Relaxed structures: InAuSb2

Films of InAuSb2 with (11-20) faces were cut to different thicknesses. Each has the bulk's composition, and bare surfaces. The in-plane lattice was held at the bulk's, and all atoms relaxed.

The (11-20) surface of InAuSb2 (P3m1), 4.3 Å film, relaxed in r2SCAN (VASP):
8
Lattice="7.7827 0 0 0 7.5157 0 0 0 15.1457" pbc="T T F"
Sb 6.637 3.655 5.844
Sb 2.743 1.291 6.744
Au 4.271 3.41 7.035
In 7.753 1.664 7.473
In 7.753 5.422 7.673
Au 4.271 7.168 8.111
Sb 2.743 5.049 8.401
Sb 6.637 7.413 9.301

The (11-20) surface of InAuSb2 (P3m1), 4.3 Å film, relaxed in PBEsol (GPAW):
8
Lattice="7.7624 0 0 0 7.4266 0 0 0 15.1457" pbc="T T F"
Sb 6.629 3.575 5.826
Sb 2.715 1.3 6.789
Au 4.288 3.383 7.039
In 7.716 1.644 7.513
In 7.716 5.357 7.633
Au 4.288 7.096 8.107
Sb 2.715 5.013 8.357
Sb 6.629 7.288 9.32

The (11-20) surface of InAuSb2 (P3m1), 6.4 Å film, relaxed in r2SCAN (VASP):
12
Lattice="7.7827 0 0 0 7.5157 0 0 0 17.2914" pbc="T T F"
Sb 6.8 4.14 5.886
In 7.735 1.728 6.851
Au 4.462 3.547 6.887
Sb 2.82 1.454 7.196
Sb 2.646 4.447 8.646
In 7.452 4.712 8.646
Au 3.926 6.788 8.646
Sb 6.553 7.41 8.646
Sb 2.82 1.454 10.095
In 7.735 1.728 10.44
Au 4.462 3.547 10.404
Sb 6.8 4.14 11.405

The (11-20) surface of InAuSb2 (P3m1), 6.4 Å film, relaxed in PBEsol (GPAW):
12
Lattice="7.7624 0 0 0 7.4266 0 0 0 17.2914" pbc="T T F"
Sb 6.782 4.113 5.893
In 0.032 1.746 6.877
Au 4.476 3.557 6.98
Sb 2.889 1.4 7.21
Sb 2.492 4.283 8.646
In 7.247 4.69 8.646
Au 3.931 6.542 8.646
Sb 6.492 7.413 8.646
Sb 2.889 1.4 10.081
Au 4.476 3.557 10.311
In 0.032 1.746 10.415
Sb 6.782 4.113 11.398

The (11-20) surface of InAuSb2 (P3m1), 8.6 Å film, relaxed in r2SCAN (VASP):
16
Lattice="7.7827 0 0 0 7.5157 0 0 0 19.4371" pbc="T T F"
Sb 6.564 3.882 5.793
In 0.238 1.853 6.992
Au 4.514 3.779 7.513
Sb 3.012 1.557 7.814
Au 4.221 6.67 8.091
In 7.366 4.894 8.293
Sb 6.668 0.036 8.604
Sb 2.443 4.886 8.823
Sb 2.443 1.128 10.614
Sb 6.668 3.794 10.833
In 7.366 1.136 11.144
Au 4.221 2.912 11.346
Sb 3.012 5.315 11.624
Au 4.514 0.021 11.924
In 0.238 5.611 12.445
Sb 6.564 0.124 13.644

The (11-20) surface of InAuSb2 (P3m1), 8.6 Å film, relaxed in PBEsol (GPAW):
16
Lattice="7.7624 0 0 0 7.4266 0 0 0 19.4371" pbc="T T F"
Sb 6.47 3.849 5.869
In 0.248 1.893 7.048
Sb 3.064 1.504 7.56
Au 4.535 3.765 7.727
In 7.401 4.897 8.288
Au 4.156 6.574 8.449
Sb 6.624 0.083 8.662
Sb 2.434 4.667 9.121
Sb 2.434 0.953 10.317
Sb 6.624 3.796 10.776
Au 4.156 2.86 10.988
In 7.401 1.184 11.149
Au 4.535 0.052 11.71
Sb 3.064 5.218 11.877
In 0.248 5.606 12.389
Sb 6.47 0.135 13.568
